Crystal record: In3B5Sb8 (P3m1)

In3B5Sb8 was derived from Al3B5N8 (P3m1; itself made from BN by substitution) by replacing N by As, then replacing As by Sb, then replacing Al by In.

How was it computed?
PBE+D3(BJ): plane-wave DFT (VASP), gave the structure

Computing times, on virtual CPUs of a shared server
Method | k-points | One run
PBE+D3(BJ) (VASP) | 10×10×1 | 3.1 min on 2 CPUs
r2SCAN+rVV10 (VASP) | 10×10×1 | 48 min on 2 CPUs
One run is the wall time to compute the 16-atom cell from scratch, at fixed geometry with those k-points, plus any analysis of its bands, orbitals and charges, which differs between methods.

An atom moved by 0.8 Å as the cell relaxed, so its bonds may not be those that it was built with. A machine-learned potential finds that this structure, once disturbed, distorts and gains at least 57 meV per atom. The density of states is a broadened average over interpolated bands, and can be 20% or more from the value at the Fermi level itself.

What does the calculation predict?
Formation energy (eV/atom): PBE+D3(BJ) gives 0.435
Volume per atom (Å³): PBE+D3(BJ) gives 21.20
Density of states within 0.4 eV of E_F (states/eV per atom): PBE+D3(BJ) gives 0.38

It has no band gap in PBE+D3(BJ).

What is known of its stability?
In PBE+D3(BJ) it is unstable against its elements.

Where are the atoms?
data_In3B5Sb8
_symmetry_space_group_name_H-M 'P3m1'
_symmetry_Int_Tables_number 156
_cell_length_a 3.621
_cell_length_b 3.621
_cell_length_c 29.869
_cell_angle_alpha 90
_cell_angle_beta 90
_cell_angle_gamma 120
loop_
_atom_site_label
_atom_site_fract_x
_atom_site_fract_y
_atom_site_fract_z
B1 0 0 0.0684
B2 0 0 0.4315
B3 0 0 0.277
B4 0 0 0.9222
B5 0 0 0.8667
Sb1 0.6667 0.3333 0.043
Sb2 0.3333 0.6667 0.2244
Sb3 0.6667 0.3333 0.3162
Sb4 0.3333 0.6667 0.4057
Sb5 0.6667 0.3333 0.5811
Sb6 0.3333 0.6667 0.7521
Sb7 0.6667 0.3333 0.8359
Sb8 0.3333 0.6667 0.9532
In1 0 0 0.1448
In2 0 0 0.6703
In3 0 0 0.5076